Relaxed structures: Ge2Ga2Te5

In Ge2Ga2Te5, every Te atom was replaced by S or Se. Each began in the structure of Ge2Ga2Te5, and the atoms and the lattice relaxed within its symmetry.

Ge2Ga2Te5 (P-3m1), unstable to distortion according to a learned potential, relaxed in vdW-DF-C09 (SIESTA):
{"group": "P-3m1", "cell": {"a": 4.119, "c": 16.423}, "sites": [["Ga", "2c", 0, 0, 0.3284], ["Ge", "2d", "1/3", "2/3", 0.892], ["Te", "1a", 0, 0, 0], ["Te", "2d", "1/3", "2/3", 0.2106], ["Te", "2d", "1/3", "2/3", 0.5876]]}

Ge2Ga2S5 (P-3m1), unstable to distortion according to a learned potential, relaxed in r2SCAN+rVV10 (VASP):
{"group": "P-3m1", "cell": {"a": 3.63, "c": 14.969}, "sites": [["Ga", "2c", 0, 0, 0.3246], ["Ge", "2d", "1/3", "2/3", 0.8927], ["S", "1a", 0, 0, 0], ["S", "2d", "1/3", "2/3", 0.2111], ["S", "2d", "1/3", "2/3", 0.6028]]}

Ge2Ga2S5 (P-3m1), unstable to distortion according to a learned potential, relaxed in vdW-DF-C09 (SIESTA):
{"group": "P-3m1", "cell": {"a": 3.653, "c": 14.85}, "sites": [["Ga", "2c", 0, 0, 0.3302], ["Ge", "2d", "1/3", "2/3", 0.8902], ["S", "1a", 0, 0, 0], ["S", "2d", "1/3", "2/3", 0.2166], ["S", "2d", "1/3", "2/3", 0.594]]}

Ge2Ga2Se5 (P-3m1), unstable to distortion according to a learned potential, relaxed in r2SCAN+rVV10 (VASP):
{"group": "P-3m1", "cell": {"a": 3.802, "c": 15.693}, "sites": [["Ga", "2c", 0, 0, 0.3236], ["Ge", "2d", "1/3", "2/3", 0.8932], ["Se", "1a", 0, 0, 0], ["Se", "2d", "1/3", "2/3", 0.2097], ["Se", "2d", "1/3", "2/3", 0.6002]]}

Ge2Ga2Se5 (P-3m1), unstable to distortion according to a learned potential, relaxed in vdW-DF-C09 (SIESTA):
{"group": "P-3m1", "cell": {"a": 3.834, "c": 15.568}, "sites": [["Ga", "2c", 0, 0, 0.3297], ["Ge", "2d", "1/3", "2/3", 0.8906], ["Se", "1a", 0, 0, 0], ["Se", "2d", "1/3", "2/3", 0.2152], ["Se", "2d", "1/3", "2/3", 0.5913]]}
